Relaxed structures from a DFT study of Cd on Bi's site in SrBi2Ta2O9 (Cmc21)

They can include metastable forms and reference structures, such as a clean host or a free molecule. Learned potentials proposed many of the starting structures, and made any amorphous part.

A periodic cell (Bi15CdO72Sr8Ta16, charge -1), relaxed in r2SCAN:
112
Lattice="0 0 -11.1166 0 11.1055 -5.5583 12.5713 -2.7764 0" pbc="T T T"
O 10.474 8.396 -15.529
O 1.687 8.366 -15.406
O 6.284 8.41 -15.117
O 8.626 4.552 -14.111
O 0.001 6.682 -14.07
O 3.945 7.309 -14.128
Ta 10.469 4.178 -14.013
Ta 2.105 6.945 -14.012
Sr 0.008 9.733 -13.991
Bi 5.048 9.593 -13.563
Bi 5.015 3.969 -13.488
Bi 7.518 6.775 -13.528
O 10.442 2.685 -12.751
O 10.468 8.235 -12.755
O 2.129 5.452 -12.746
O 1.661 2.713 -12.625
O 10.879 5.49 -12.621
O 1.707 8.266 -12.623
O 6.339 2.743 -12.33
O 6.247 5.494 -12.317
O 6.299 8.265 -12.346
O 8.608 1.011 -11.308
O 12.559 1.632 -11.304
O 3.929 3.671 -11.345
O 8.628 6.584 -11.338
O 3.951 9.345 -11.311
O 0.009 9.965 -11.316
Sr 12.557 -1.405 -11.204
Ta 10.462 1.377 -11.232
Ta 2.106 4.128 -11.235
Sr 0.008 6.925 -11.215
Ta 10.474 6.929 -11.237
Ta 2.109 9.71 -11.24
Bi 5.036 7.146 -10.769
Bi 7.496 -1.175 -10.737
Cd 5.138 1.621 -10.721
Bi 7.543 4.335 -10.736
O 2.094 0.059 -9.967
O 10.438 2.855 -9.965
O 2.135 5.61 -9.97
O 10.469 8.402 -9.968
O 10.895 5.6 -9.855
O 1.699 8.37 -9.853
O 10.867 0.048 -9.845
O 1.666 2.819 -9.847
O 6.268 5.676 -9.567
O 6.292 8.441 -9.556
O 6.232 0.051 -9.495
O 6.46 2.943 -9.41
O 8.623 -1.042 -8.557
O 3.957 1.776 -8.603
O 12.57 -1.634 -8.519
Ta 10.467 -1.382 -8.457
Ta 2.132 1.405 -8.475
Ta 10.483 4.181 -8.454
O 8.658 4.621 -8.537
O 0.004 6.676 -8.543
Ta 2.107 6.947 -8.459
O 3.947 7.323 -8.546
Sr -0.001 4.159 -8.424
Sr 0.008 9.726 -8.439
Bi 7.49 1.246 -8.011
Bi 5.076 3.975 -8.027
Bi 7.538 6.777 -7.978
Bi 5.017 9.56 -7.957
O 2.138 -0.09 -7.201
O 10.444 2.69 -7.191
O 2.11 5.46 -7.191
O 10.458 8.231 -7.197
O 10.856 -0.061 -7.061
O 1.716 2.709 -7.068
O 10.909 5.488 -7.06
O 1.687 8.259 -7.07
O 6.242 -0.07 -6.754
O 6.283 5.453 -6.79
O 6.286 8.242 -6.775
O 6.284 2.674 -6.739
O 12.566 1.616 -5.754
O 8.633 6.543 -5.783
O 3.936 9.304 -5.775
O 0.005 9.958 -5.757
O 8.615 1.011 -5.733
Sr 0.002 1.381 -5.662
Ta 10.456 1.373 -5.675
O 3.95 3.779 -5.74
Ta 2.112 4.144 -5.679
Ta 10.475 6.921 -5.681
Ta 2.093 9.697 -5.678
Sr 0.006 6.913 -5.648
Bi 7.525 -1.183 -5.186
Bi 5.019 1.571 -5.188
Bi 7.521 4.329 -5.191
Bi 5.021 7.106 -5.2
O 2.112 0.077 -4.407
O 10.468 2.853 -4.406
O 2.101 5.622 -4.407
O 10.872 0.042 -4.285
O 1.687 2.818 -4.289
O 10.886 5.596 -4.288
O 6.248 0.097 -3.977
O 6.292 2.86 -3.981
O 6.269 5.645 -4.004
O 12.569 -1.643 -2.964
O 8.616 -1.035 -2.995
O 3.936 1.782 -2.978
Ta 10.46 -1.378 -2.897
Ta 2.091 1.4 -2.892
Sr 12.563 1.391 -2.876
Bi 7.495 1.246 -2.379
O 2.122 -0.1 -1.639
O 10.859 -0.063 -1.502
O 6.207 -0.056 -1.191

A periodic cell (Bi15CdO72Sr8Ta16, charge +1), relaxed in r2SCAN:
112
Lattice="0 0 -11.1166 0 11.1055 -5.5583 12.5713 -2.7764 0" pbc="T T T"
O 10.332 8.44 -15.522
O 1.681 8.364 -15.425
O 6.289 8.388 -15.084
O 12.553 3.892 -14.115
O 8.609 4.556 -14.103
O 3.935 7.305 -14.111
Ta 10.468 4.183 -14.027
Ta 2.075 6.938 -14.028
Sr 0.009 9.739 -14.018
Bi 7.526 6.744 -13.524
Bi 4.937 9.448 -13.526
Bi 5.025 3.958 -13.427
O 10.437 2.696 -12.773
O 10.341 8.287 -12.765
O 2.113 5.464 -12.748
O 10.871 5.515 -12.656
O 1.677 8.28 -12.657
O 1.667 2.734 -12.646
O 6.338 2.714 -12.269
O 6.28 5.467 -12.296
O 6.277 8.209 -12.31
O 12.556 7.229 -11.364
O 8.615 0.977 -11.339
O 12.555 1.643 -11.313
O 3.934 3.687 -11.317
O 8.631 6.504 -11.292
Ta 10.484 6.955 -11.259
O 3.923 9.289 -11.35
Ta 2.093 9.718 -11.26
Sr 12.551 -1.383 -11.238
Ta 10.464 1.394 -11.245
Ta 2.102 4.138 -11.242
Sr 0.004 6.935 -11.243
Bi 7.477 -1.213 -10.768
Cd 5.179 1.642 -10.665
Bi 7.676 4.38 -10.729
Bi 5.029 7.034 -10.745
O 2.052 0.062 -9.958
O 10.406 2.882 -9.994
O 2.139 5.615 -9.968
O 10.446 8.411 -9.977
O 10.89 0.061 -9.879
O 1.653 2.811 -9.864
O 10.928 5.627 -9.891
O 1.689 8.388 -9.872
O 6.271 5.548 -9.55
O 6.22 0.017 -9.452
O 6.271 8.362 -9.546
O 6.749 2.739 -9.235
O 3.974 1.75 -8.659
O 8.692 4.685 -8.572
O 0.01 6.715 -8.602
O 12.5 -1.634 -8.524
Ta 10.507 -1.334 -8.466
O 8.635 -0.663 -8.498
Ta 2.155 1.418 -8.498
Sr 0.021 4.196 -8.467
Ta 10.526 4.227 -8.481
Ta 2.089 6.972 -8.476
Sr 12.569 6.991 -8.455
O 3.944 7.315 -8.527
Bi 5.153 3.932 -7.962
Bi 7.333 1.073 -7.923
Bi 7.58 6.728 -7.928
Bi 4.986 9.503 -7.898
O 2.131 -0.058 -7.206
O 10.559 2.749 -7.226
O 2.038 5.493 -7.189
O 10.471 8.261 -7.194
O 10.92 -0.028 -7.083
O 1.71 2.735 -7.101
O 10.915 5.533 -7.085
O 1.662 8.296 -7.09
O 6.298 5.401 -6.765
O 6.167 -0.175 -6.7
O 6.289 2.554 -6.689
O 6.299 8.229 -6.728
O 8.601 1.146 -6.16
O 3.976 3.832 -5.827
O 8.626 6.521 -5.816
O 3.916 9.317 -5.777
Sr 0.008 1.412 -5.667
Ta 10.505 1.415 -5.738
O 12.522 1.616 -5.706
Ta 2.143 4.157 -5.708
Sr 12.569 4.156 -5.676
Ta 10.469 6.946 -5.677
O 12.536 7.206 -5.713
Ta 2.074 9.706 -5.681
Bi 5.035 7.066 -5.173
Bi 7.472 -1.329 -5.11
Bi 4.984 1.504 -5.063
Bi 7.56 4.296 -5.105
O 2.116 0.073 -4.411
O 10.373 2.87 -4.448
O 2.116 5.621 -4.422
O 10.694 0.073 -4.334
O 1.734 2.83 -4.324
O 10.86 5.609 -4.302
O 6.249 0.054 -3.955
O 6.282 5.637 -3.982
O 6.287 2.839 -3.945
O 12.55 -1.575 -3.032
O 3.938 1.753 -2.957
Ta 10.419 -1.366 -2.904
O 8.56 -1.101 -2.947
Ta 2.075 1.409 -2.901
Sr 12.55 1.373 -2.905
Bi 7.504 1.222 -2.302
O 2.056 -0.072 -1.634
O 10.851 -0.04 -1.543
O 6.2 -0.089 -1.136

A periodic cell (Bi15CdO72Sr8Ta16, atomic moments summing to 0.9 μB), relaxed in r2SCAN:
112
Lattice="0 0 -11.1166 0 11.1055 -5.5583 12.5713 -2.7764 0" pbc="T T T"
O 10.417 8.418 -15.528
O 1.681 8.363 -15.415
O 6.29 8.406 -15.1
O 12.565 3.899 -14.081
O 8.622 4.553 -14.113
O 3.941 7.31 -14.13
Ta 10.472 4.181 -14.015
Ta 2.094 6.942 -14.018
Sr 0.014 9.734 -14.001
Bi 5.022 3.97 -13.462
Bi 7.526 6.774 -13.523
Bi 4.997 9.532 -13.549
O 10.438 2.683 -12.766
O 10.422 8.249 -12.766
O 2.132 5.457 -12.746
O 1.665 2.722 -12.635
O 10.875 5.495 -12.631
O 1.698 8.271 -12.637
O 6.341 2.735 -12.3
O 6.265 5.486 -12.31
O 6.288 8.242 -12.33
O 8.613 1.001 -11.317
O 12.561 1.64 -11.312
O 3.933 3.671 -11.331
O 8.631 6.56 -11.316
O 3.942 9.317 -11.324
O 0.003 9.982 -11.341
Sr 12.559 -1.395 -11.218
Ta 10.466 1.384 -11.237
Ta 2.107 4.132 -11.237
Sr 0.011 6.93 -11.224
Ta 10.48 6.941 -11.244
Ta 2.105 9.712 -11.247
Bi 7.488 -1.188 -10.757
Bi 5.024 7.106 -10.758
Cd 5.149 1.635 -10.691
Bi 7.601 4.354 -10.734
O 2.072 0.057 -9.961
O 10.43 2.871 -9.983
O 2.14 5.611 -9.966
O 10.466 8.41 -9.975
O 10.881 0.055 -9.858
O 1.66 2.814 -9.854
O 10.914 5.612 -9.868
O 1.692 8.375 -9.861
O 6.27 5.631 -9.559
O 6.283 8.413 -9.552
O 6.23 0.036 -9.476
O 6.557 2.891 -9.346
O 3.965 1.764 -8.638
O 8.675 4.654 -8.556
O 0.007 6.688 -8.556
O 12.55 -1.634 -8.515
Ta 10.496 -1.364 -8.459
O 8.634 -0.88 -8.508
Ta 2.144 1.409 -8.484
Ta 10.501 4.199 -8.467
Ta 2.102 6.957 -8.465
O 3.947 7.328 -8.539
Sr 0.013 4.173 -8.442
Sr 0.007 9.741 -8.444
Bi 7.441 1.156 -7.951
Bi 5.115 3.966 -7.994
Bi 7.556 6.759 -7.959
Bi 5.004 9.54 -7.935
O 2.146 -0.078 -7.2
O 10.474 2.706 -7.215
O 2.094 5.474 -7.189
O 10.456 8.239 -7.2
O 10.892 -0.05 -7.071
O 1.723 2.719 -7.081
O 10.911 5.503 -7.068
O 1.679 8.276 -7.078
O 6.293 5.433 -6.78
O 6.296 8.243 -6.756
O 6.205 -0.116 -6.734
O 6.294 2.628 -6.714
O 8.612 1.042 -5.918
O 12.551 1.621 -5.753
O 3.965 3.801 -5.76
O 8.632 6.531 -5.794
O 3.93 9.308 -5.77
Sr 0.009 1.391 -5.662
Ta 10.491 1.392 -5.704
Ta 2.131 4.148 -5.689
Sr 0.008 6.925 -5.659
Ta 10.475 6.929 -5.679
O 12.558 7.194 -5.744
Ta 2.088 9.699 -5.678
Bi 7.508 -1.244 -5.153
Bi 5.025 7.099 -5.184
Bi 5.007 1.549 -5.127
Bi 7.547 4.322 -5.15
O 2.112 0.074 -4.407
O 10.437 2.859 -4.427
O 2.098 5.62 -4.411
O 10.809 0.059 -4.304
O 1.697 2.822 -4.305
O 10.879 5.602 -4.292
O 6.255 0.085 -3.97
O 6.296 2.855 -3.96
O 6.279 5.647 -3.991
O 12.561 -1.618 -2.988
O 8.598 -1.056 -2.985
O 3.936 1.774 -2.978
Ta 10.447 -1.374 -2.899
Ta 2.085 1.403 -2.896
Sr 12.56 1.383 -2.885
Bi 7.498 1.244 -2.343
O 2.101 -0.086 -1.634
O 10.857 -0.057 -1.516
O 6.21 -0.068 -1.167

A periodic cell (Bi15CdO72Sr8Ta16, charge +1), relaxed in r2SCAN:
112
Lattice="0 0 -11.1166 0 11.1055 -5.5583 12.5713 -2.7764 0" pbc="T T T"
O 10.455 8.426 -15.559
O 1.682 8.367 -15.405
O 6.363 8.453 -15.105
O 0.001 6.703 -14.067
O 3.948 7.367 -14.089
Ta 10.479 4.19 -13.982
O 8.622 4.541 -14.039
Ta 2.09 6.958 -14.004
Sr 0.01 9.741 -13.987
Bi 5.026 4 -13.465
Bi 7.552 6.753 -13.462
Bi 4.959 9.505 -13.417
O 10.468 2.679 -12.758
O 10.408 8.225 -12.772
O 2.12 5.468 -12.736
O 1.676 2.719 -12.617
O 10.886 5.504 -12.604
O 1.69 8.27 -12.619
O 6.34 2.745 -12.29
O 6.26 5.492 -12.255
O 6.269 8.215 -12.308
O 8.639 0.938 -11.416
O 3.946 9.343 -11.397
O 12.568 1.634 -11.291
O 3.928 3.755 -11.333
O 8.619 6.572 -11.282
O 0.018 9.978 -11.305
Sr -0.001 1.371 -11.192
Ta 10.461 1.366 -11.23
Ta 2.076 4.151 -11.225
Sr 0.003 6.932 -11.204
Ta 10.461 6.936 -11.221
Ta 2.071 9.718 -11.229
O 6.102 -0.067 -10.96
Bi 7.765 -1.517 -10.77
Bi 5.057 7.029 -10.773
Bi 7.574 4.286 -10.686
Cd 4.987 1.866 -10.627
O 2.054 0.051 -9.956
O 10.389 2.864 -9.983
O 10.483 8.424 -9.983
O 2.116 5.62 -9.95
O 10.868 0.064 -9.839
O 1.693 2.811 -9.838
O 10.892 5.608 -9.844
O 1.722 8.376 -9.841
O 6.256 5.613 -9.521
O 6.274 8.382 -9.549
O 6.501 2.892 -9.325
O 8.586 -1.029 -8.724
O 3.981 1.679 -8.599
O 12.522 -1.61 -8.498
Ta 10.47 -1.38 -8.452
Ta 2.146 1.399 -8.467
O 12.553 3.89 -8.536
Ta 10.48 4.176 -8.455
O 8.647 4.622 -8.525
O 3.941 7.303 -8.483
Sr 0.003 4.144 -8.417
Ta 2.081 6.939 -8.437
Sr 12.566 6.952 -8.432
Bi 5.145 4.012 -7.956
Bi 7.574 6.764 -7.974
Bi 4.916 9.401 -7.982
Bi 7.644 1.346 -7.734
O 2.102 -0.088 -7.199
O 10.392 2.667 -7.213
O 2.093 5.463 -7.169
O 10.464 8.227 -7.212
O 10.763 -0.069 -7.054
O 1.743 2.714 -7.066
O 1.644 8.266 -7.075
O 10.874 5.474 -7.043
O 6.285 -0.073 -6.852
O 6.307 5.475 -6.752
O 6.303 8.243 -6.769
O 6.37 2.731 -6.632
O 12.533 1.612 -5.777
O 8.61 6.647 -5.773
O 12.558 7.175 -5.757
O 3.896 9.23 -5.829
O 8.597 1.079 -5.721
Sr -0.001 1.396 -5.664
O 3.972 3.787 -5.693
Ta 2.14 4.141 -5.663
Ta 10.488 6.916 -5.679
Ta 2.079 9.697 -5.677
Ta 10.506 1.402 -5.645
Sr 0.007 6.924 -5.632
Bi 5.045 7.139 -5.155
Bi 7.521 -1.209 -5.083
Bi 5.012 1.589 -5.093
Bi 7.548 4.36 -5.125
O 2.152 0.079 -4.406
O 10.468 2.883 -4.407
O 2.093 5.619 -4.393
O 10.86 0.065 -4.278
O 1.667 2.825 -4.296
O 10.852 5.613 -4.272
O 6.253 0.095 -3.92
O 6.318 2.884 -3.927
O 6.286 5.667 -3.943
O 8.626 -1.037 -3.003
O 0.011 1.134 -2.987
O 3.931 1.825 -3.007
Ta 10.481 -1.376 -2.89
Ta 2.083 1.406 -2.885
Sr 0.006 4.178 -2.86
Bi 7.567 1.351 -2.364
O 2.122 -0.089 -1.633
O 10.901 -0.075 -1.503
O 6.174 -0.06 -1.322

A periodic cell (Bi35CdO162Sr18Ta36, charge -1), relaxed in r2SCAN:
252
Lattice="12.5713 8.3291 0 12.5713 -8.3291 0 0 0 -16.6749" pbc="T T T"
Bi 7.493 -1.167 -16.294
Bi 17.606 -1.202 -16.311
Cd 5.128 1.626 -16.276
Bi 20.116 1.578 -16.303
Bi 7.547 4.327 -16.284
Bi 17.588 4.344 -16.308
O 10.467 -2.695 -15.522
O 14.713 -2.711 -15.521
O 2.092 0.072 -15.519
O 23.033 0.083 -15.521
O 10.444 2.865 -15.515
O 14.673 2.856 -15.521
O 10.874 -5.494 -15.402
O 14.24 -5.499 -15.397
O 10.87 0.06 -15.397
O 14.265 0.052 -15.404
O 10.89 5.613 -15.404
O 14.258 5.607 -15.403
O 6.288 -2.687 -15.112
O 18.838 -2.661 -15.114
O 18.869 0.109 -15.112
O 18.839 2.877 -15.111
O 6.229 0.057 -15.042
O 6.456 2.941 -14.957
O 3.959 1.78 -14.161
O 12.565 -7.179 -14.071
O 12.578 -1.635 -14.09
O 8.62 -1.029 -14.114
O 16.517 -0.989 -14.105
O 21.197 1.78 -14.12
O 12.571 3.92 -14.082
O 16.517 4.537 -14.132
O 8.652 4.62 -14.092
Ta 10.478 -6.923 -14.01
Sr 12.572 -4.155 -13.982
Ta 10.46 -1.37 -14.013
Ta 14.673 -1.378 -14.013
Ta 2.135 1.415 -14.028
Sr 12.568 1.399 -13.986
Ta 10.483 4.191 -14.006
Ta 14.673 4.185 -14.012
Sr 12.583 6.969 -13.987
Bi 17.641 -4.347 -13.575
Bi 5.049 -1.506 -13.562
Bi 7.491 1.256 -13.57
Bi 7.532 -4.319 -13.534
Bi 20.12 -1.555 -13.529
Bi 17.598 1.22 -13.529
O 10.462 -2.852 -12.741
O 14.688 -2.851 -12.736
O 2.133 -0.069 -12.744
O 23.02 -0.078 -12.743
O 10.446 2.705 -12.738
O 14.686 2.701 -12.743
O 10.868 -5.601 -12.618
O 14.291 -5.603 -12.625
O 10.87 -0.05 -12.619
O 14.266 -0.053 -12.623
O 10.902 5.506 -12.615
O 14.276 5.506 -12.62
O 18.852 -2.869 -12.342
O 6.302 -2.838 -12.344
O 6.243 -0.064 -12.31
O 18.869 -0.081 -12.328
O 6.285 2.68 -12.291
O 18.836 2.703 -12.336
O 8.62 -4.541 -11.332
O 16.524 -4.546 -11.282
O 12.568 -3.923 -11.302
O 3.951 -1.766 -11.295
O 21.201 -1.778 -11.338
O 8.619 1.008 -11.282
O 16.515 1.004 -11.333
O 12.574 1.638 -11.305
O 12.574 7.2 -11.301
Sr 12.579 -6.939 -11.219
Ta 10.47 -4.17 -11.232
Ta 14.687 -4.176 -11.233
Ta 2.11 -1.387 -11.234
Sr 12.571 -1.398 -11.212
Ta 10.457 1.379 -11.233
Ta 14.666 1.38 -11.234
Sr 12.576 4.158 -11.205
Ta 10.475 6.934 -11.233
Bi 7.534 -1.181 -10.763
Bi 17.601 -1.206 -10.755
Bi 20.103 1.583 -10.751
Bi 7.53 4.337 -10.754
Bi 17.6 4.375 -10.763
Bi 5.018 1.573 -10.745
O 10.454 -2.692 -9.96
O 14.678 -2.692 -9.961
O 2.115 0.089 -9.958
O 23.025 0.082 -9.962
O 10.463 2.86 -9.96
O 14.687 2.86 -9.963
O 10.87 -5.496 -9.842
O 14.26 -5.496 -9.839
O 10.885 0.058 -9.841
O 14.264 0.058 -9.841
O 10.877 5.61 -9.841
O 14.262 5.613 -9.843
O 6.302 -2.669 -9.554
O 18.841 -2.68 -9.557
O 18.868 0.099 -9.553
O 18.833 2.883 -9.555
O 6.264 0.103 -9.539
O 6.296 2.871 -9.537
O 8.623 -0.989 -8.552
O 16.517 -0.997 -8.555
O 21.189 1.781 -8.557
O 8.622 4.556 -8.55
O 16.517 4.562 -8.555
O 12.564 -7.182 -8.522
Ta 10.466 -6.921 -8.455
Ta 14.665 -6.918 -8.451
O 12.57 -1.63 -8.522
Ta 10.467 -1.364 -8.455
Ta 14.668 -1.371 -8.455
O 3.941 1.785 -8.524
O 12.571 3.924 -8.523
Ta 10.469 4.183 -8.455
Ta 14.671 4.186 -8.456
Sr 12.566 -4.147 -8.435
Sr 12.57 1.405 -8.432
Sr 12.57 6.958 -8.434
Bi 7.53 -4.329 -7.972
Bi 17.594 -4.336 -7.97
Bi 5.032 -1.552 -7.972
Bi 20.106 -1.563 -7.968
Bi 7.535 1.222 -7.967
Bi 17.6 1.217 -7.968
O 14.685 -2.852 -7.182
O 10.452 -2.849 -7.185
O 2.106 -0.076 -7.183
O 23.021 -0.074 -7.183
O 10.454 2.702 -7.181
O 14.685 2.702 -7.185
O 10.87 -5.601 -7.063
O 14.253 -5.6 -7.06
O 14.264 -0.05 -7.061
O 10.875 -0.049 -7.06
O 10.875 5.503 -7.063
O 14.263 5.503 -7.062
O 6.295 -2.86 -6.774
O 18.836 -2.864 -6.772
O 6.265 -0.081 -6.766
O 18.868 -0.088 -6.771
O 6.293 2.693 -6.767
O 18.839 2.691 -6.774
O 8.619 -4.543 -5.775
O 16.512 -4.548 -5.776
O 3.942 -1.768 -5.773
O 21.19 -1.771 -5.782
O 8.619 1.008 -5.77
O 16.516 1.01 -5.775
Sr 12.563 -6.947 -5.653
Ta 10.468 -4.168 -5.676
Ta 14.666 -4.172 -5.673
O 12.567 -3.911 -5.747
Ta 10.465 1.38 -5.673
Ta 14.668 1.38 -5.674
O 12.567 1.636 -5.744
Sr 12.566 4.158 -5.653
Ta 10.464 6.932 -5.676
Ta 14.666 6.934 -5.675
O 12.566 7.19 -5.746
Sr 12.569 -1.391 -5.648
Bi 7.53 -1.197 -5.169
Bi 17.6 -1.207 -5.181
Bi 5.021 1.571 -5.187
Bi 20.109 1.578 -5.184
Bi 7.526 4.341 -5.178
Bi 17.593 4.357 -5.184
O 10.458 -2.693 -4.403
O 14.682 -2.694 -4.401
O 2.111 0.082 -4.404
O 23.017 0.081 -4.405
O 10.449 2.858 -4.402
O 14.678 2.859 -4.406
O 10.873 -5.494 -4.286
O 14.259 -5.495 -4.285
O 10.87 0.056 -4.279
O 14.265 0.058 -4.28
O 10.868 5.609 -4.284
O 14.259 5.609 -4.285
O 6.286 -2.671 -3.987
O 18.837 -2.674 -3.991
O 6.252 0.099 -3.978
O 18.866 0.106 -3.99
O 6.29 2.867 -3.99
O 18.84 2.884 -3.992
O 12.566 -7.189 -2.978
O 12.572 -1.63 -2.959
O 8.612 -1.026 -2.994
O 16.514 -0.989 -2.993
O 3.938 1.783 -3
O 21.192 1.785 -2.999
O 12.56 3.921 -2.969
O 16.511 4.548 -2.997
O 8.615 4.556 -2.994
Ta 10.467 -6.921 -2.896
Ta 14.664 -6.923 -2.895
Sr 12.566 -4.147 -2.873
Ta 10.457 -1.369 -2.891
Ta 14.669 -1.375 -2.889
Sr 12.564 1.4 -2.87
Ta 10.462 4.182 -2.894
Ta 14.664 4.183 -2.896
Sr 12.564 6.954 -2.875
Bi 17.585 -4.356 -2.361
Bi 7.531 -4.313 -2.404
Bi 20.099 -1.563 -2.394
Bi 5.012 -1.532 -2.392
Bi 17.598 1.231 -2.41
Bi 7.492 1.253 -2.365
O 10.458 -2.854 -1.627
O 14.707 -2.86 -1.618
O 2.12 -0.079 -1.628
O 23.029 -0.073 -1.627
O 10.442 2.7 -1.621
O 14.673 2.698 -1.629
O 10.876 -5.604 -1.506
O 14.239 -5.607 -1.511
O 14.26 -0.054 -1.5
O 10.857 -0.049 -1.497
O 10.865 5.501 -1.504
O 14.257 5.5 -1.506
O 6.288 -2.848 -1.215
O 18.815 -2.836 -1.187
O 18.867 -0.072 -1.212
O 6.198 -0.045 -1.183
O 6.339 2.746 -1.208
O 18.84 2.7 -1.215
O 16.502 -4.664 -0.228
O 8.624 -4.54 -0.22
O 12.573 -3.916 -0.193
O 3.936 -1.786 -0.216
O 21.192 -1.741 -0.218
O 8.604 1.023 -0.183
O 16.513 1.025 -0.223
O 12.559 1.637 -0.187
O 12.57 7.19 -0.203
Sr 12.562 -6.949 -0.087
Ta 10.475 -4.17 -0.115
Ta 14.678 -4.195 -0.115
Sr 12.567 -1.398 -0.091
Ta 10.458 1.383 -0.109
Ta 14.664 1.381 -0.115
Sr 12.565 4.159 -0.094
Ta 10.468 6.935 -0.115
Ta 14.663 6.934 -0.116
